Relaxed structures: Cu2ZnGeTe4

In Cu2ZnGeTe4, a fraction x of the Te atoms was replaced by Se. Every composition used one cell of 8 atoms with 4 of these sites, and the atoms and the lattice relaxed.

Cu2ZnGeTe3Se (Cm), relaxed in PBEsol (GPAW):
{"group": "Cm", "cell": {"a": 8.308, "b": 8.34, "c": 7.136, "beta": 125.28}, "sites": [["Cu", "4b", 0.003, 0.2629, 0.5103], ["Ge", "2a", 0.0086, 0.5, 0.9933], ["Se", "2a", 0.1191, 0.5, 0.7386], ["Te", "2a", 0.1185, 0, 0.7282], ["Te", "4b", 0.1314, 0.2491, 0.2653], ["Zn", "2a", 0.485, 0.5, 0.9887]]}

Cu2ZnGeTe2Se2 (Fmm2), relaxed in PBEsol (GPAW):
{"group": "Fmm2", "cell": {"a": 8.139, "b": 8.223, "c": 11.466}, "sites": [["Cu", "8b", 0.25, 0.25, 0.2393], ["Ge", "4a", 0, 0, 0.5065], ["Se", "8d", 0.2452, 0, 0.633], ["Te", "8c", 0, 0.248, 0.8687], ["Zn", "4a", 0, 0, 0.0116]]}

Cu2ZnGeSe4 (I-42m), relaxed in r2SCAN (VASP):
{"group": "I-42m", "cell": {"a": 5.58, "c": 11.196}, "sites": [["Cu", "4d", 0, 0.5, 0.25], ["Ge", "2b", 0, 0, 0.5], ["Se", "8i", 0.245, 0.245, 0.6291], ["Zn", "2a", 0, 0, 0]]}
